Tetragonal ZrPt2Ag from first principles

ZrPt2Ag was built from HfPt2Ag (P4/mmm) by replacing Hf by Zr.

Our DFT code relaxed the cell in r2SCAN, with our DFT code's soft PAW datasets, plane waves to 500 eV, Gaussian smearing of 0.1 eV. A copy was also relaxed with the hybrid HSE06 (our DFT code).

Computing times, on virtual CPUs of a shared Intel Xeon server
Method | k-points | One run
r2SCAN (our DFT code) | 11×11×7 | 60 s on 1 CPU
r2SCAN+SOC (our DFT code) | 11×11×7 | 1.9 min on 1 CPU
mBEEF (VASP) | 11×11×7 | not given
HSE06 (our DFT code) | 9×9×6 | 58 s on 4 CPUs
One run is the wall time to compute the 4-atom cell from scratch, at fixed geometry with those k-points, plus any analysis of its bands, orbitals and charges, which differs between methods.

The plasma energy is the unscreened one, from the bands' slopes on the Fermi surface, which was sampled on a fine grid of its own, and not on the k-mesh. It is not the plasmon's energy, which is shifted by transitions between bands. Among metals that have been measured, Drude fits to optical data mostly come within 10% of such values for simple and noble metals. They are up to about 40% lower for transition metals and their compounds, and lower still for strongly correlated ones. The mean over directions is a root mean square. Spin-orbit coupling can matter with Pt: in tests on metals with 5d elements, it lowered the plasma energy by 5% typically and 17% at most. The product ρλ of resistivity and mean free path follows from the Fermi surface alone, which was sampled on a fine grid of its own, and not on the k-mesh. It assumes one mean free path λ for all electrons, and gives neither ρ nor λ by itself. The smaller it is, the less resistivity a thin film's or wire's surfaces add. As a guide to real films it is rough: among metals that have been measured, fits to resistivity against thickness match it for some, and are larger for most, at times tenfold. The mean over directions is a harmonic one, and can be far from the value in any one direction: here the values in the basal plane and along c differ by a factor of up to 2.0. Spin-orbit coupling can matter with Pt: in tests on W and Pt, it raised ρλ by 10 to 25%. HSE06 tends to make a metal's bands too wide and its moments too large, so a GGA is often nearer to measurement.

Property | r2SCAN | HSE06
Formation energy (eV/atom) | −0.794 | −0.854
Volume per atom (Å³) | 17.23 | 17.14
Drude plasma energy (mean over directions), in eV | 4.77 | n/a
Resistivity times mean free path, ρλ (mean over directions), in 10⁻¹⁶ Ω m² | 16.6 | n/a

It has no band gap in r2SCAN. It has none in HSE06 either.

At 0 K, PBEsol in our DFT code finds an imaginary vibration in a supercell of 128 atoms, which may only come from too few k-points.

The crystal is tetragonal, P4/mmm (No. 123), with a = 3.469 Å, c = 5.726 Å. Its sites are Ag 1b (0, 0, 1/2); Zr 1a (0, 0, 0); Pt 2h (1/2, 1/2, 0.251).